Crystal record: ZrSe2Br2 (C2/m)

The starting structure is a calculated one, made by putting other elements into a structure from the Materials Project or the Crystallography Open Database and relaxing it with the learned potential PET-OMat.

How was it computed?
Structure relaxed by HSE06+D3 in the program VASP. Also run on that structure: the hybrid DD-RSH-CAM+SOC (our DFT code). Relaxed separately: r2SCAN+D3(BJ) (our DFT code).

Computing times, on virtual CPUs of a shared AMD EPYC server
Method | k-points | One run
HSE06+D3 (VASP) | 2×2×2 | not given
r2SCAN+D3(BJ) (our DFT code) | 5×5×4 | 88 s on 1 CPU
MS-PBEl (VASP) | 5×5×4 | not given
r2SCAN+rVV10 (VASP) | 5×5×4 | not given
DD-RSH-CAM+SOC (our DFT code) | 3×3×2 | 2.1 min on 4 CPUs
One run is the wall time to compute the 10-atom cell from scratch, at fixed geometry with those k-points, plus any analysis of its bands, orbitals and charges, which differs between methods. One run of DD-RSH-CAM+SOC (our DFT code) leaves out the run for its permittivity. Semilocal runs correct the energies, forces and stresses of HSE06+D3 (VASP) for a coarse k-mesh, and a single run's time leaves them out.

The formation energy's elemental references include the Br2 molecule. HSE06+D3 (VASP): In tests on layered crystals, this functional mostly had a layer's own lattice within 1%, but put the layers 2 to 3% too far apart. DD-RSH-CAM is a range-separated dielectric-dependent hybrid on PBE, with full exact exchange at short range and a share 1/ε∞ at long range. Its range is here the published mean, and isn't fitted. By the cell's electronic permittivity in r2SCAN, 1/ε∞ is 18.9%. The HSE06+D3 k-mesh is coarse, which can put its gap about 0.1 eV off.

Where are the atoms?
The crystal is monoclinic (C2/m). Its primitive cell in extended XYZ format, in Å:
10
Lattice="-3.8599 -5.9364 -0.0038 7.0808 -0.0345 -0.0038 -1.2337 2.2869 6.7399" pbc="T T T"
Se 0.038 -0.07 2.127
Se 1.949 -3.614 4.605
Se 0.921 -1.707 0.757
Se 1.066 -1.977 5.976
Br 2.109 1.651 5.152
Br -0.122 -5.335 1.58
Br 4.526 -2.828 1.58
Br -2.538 -0.856 5.152
Zr -2.315 -5.103 -0.004
Zr 5.536 -0.868 -0.004

What does the calculation predict?
Method | Band gap (eV) | Formation energy (eV/atom) | Volume per atom (Å³) | Harmonic-mean electron mass (m_e)
HSE06+D3 | 2.08 | n/a | 28.41 | n/a
r2SCAN+D3(BJ) | 1.38 | −1.415 | 27.57 | 0.752
DD-RSH-CAM+SOC | 2.52 | n/a | n/a | n/a

In HSE06+D3 the gap is nearly direct. rVV10 in our DFT code disagrees on the harmonic-mean electron mass, giving 0.540 m_e.

What is known of its stability?
At 0 K, HSE06+D3 finds no imaginary vibration at the zone centre.